Relaxed structures: InSb

In InSb, a fraction x of the Sb atoms was replaced by As. Every composition used one cell of 8 atoms with 4 of these sites, and the atoms and the lattice relaxed.

In4SbAs3 (P-43m), relaxed in PBE (VASP):
{"group": "P-43m", "cell": {"a": 6.304}, "sites": [["As", "3c", 0, 0.5, 0.5], ["In", "4e", 0.258, 0.258, 0.258], ["Sb", "1a", 0, 0, 0]]}
